Tetragonal CaSn2Cu3O6 from first principles

CaSn2Cu3O6 was built from MgSn2Zn3O6 (P4mm; itself made from SnO by substitution) by replacing Mg by Ca, then replacing Zn by Cu.

VASP relaxed the cell in r2SCAN+D3(BJ), with PBE PAW potentials (O, Ca_sv, Cu, Sn_d), a 520 eV cutoff, Gaussian smearing of 0.1 eV. A copy was also relaxed with rev-vdW-DF2 (VASP).

Computing times, on virtual CPUs of a shared Intel Xeon server
Method | k-points | One run
r2SCAN+D3(BJ) (VASP) | 9×9×3 | 4.3 min on 6 CPUs
rev-vdW-DF2 (VASP) | 9×9×3 | 3.9 min on 4 CPUs
MN15-L (VASP) | 9×9×3 | 20 min on 8 CPUs
r2SCAN (VASP) | 9×9×3 | 7.8 min on 2 CPUs
One run is the wall time to compute the 12-atom cell from scratch, at fixed geometry with those k-points, plus any analysis of its bands, orbitals and charges, which differs between methods.

The density of states is a broadened average over interpolated bands, and can be 20% or more from the value at the Fermi level itself.

Property | Method and value
Formation energy (eV/atom) | r2SCAN+D3(BJ) gives −1.222, rev-vdW-DF2 gives −1.219
Volume per atom (Å³) | r2SCAN+D3(BJ) gives 14.64, rev-vdW-DF2 gives 15.13
Density of states within 0.4 eV of E_F (states/eV per atom) | r2SCAN+D3(BJ) gives 0.36, rev-vdW-DF2 gives 0.39

It has no band gap in r2SCAN+D3(BJ), and the states at the Fermi level are mainly Cu d and O p.

The crystal is tetragonal (P4mm). Its primitive cell in extended XYZ format, in Å:
12
Lattice="3.8788 0 0 0 3.8788 0 0 0 11.6755" pbc="T T T"
O 1.939 0 11.176
O 0 1.939 11.176
O 1.939 0 4.164
O 0 1.939 4.164
O 1.939 0 7.931
O 0 1.939 7.931
Ca 1.939 1.939 3.041
Cu 1.939 1.939 8.089
Cu 0 0 7.742
Cu 1.939 1.939 10.737
Sn 0 0 0.491
Sn 0 0 5.085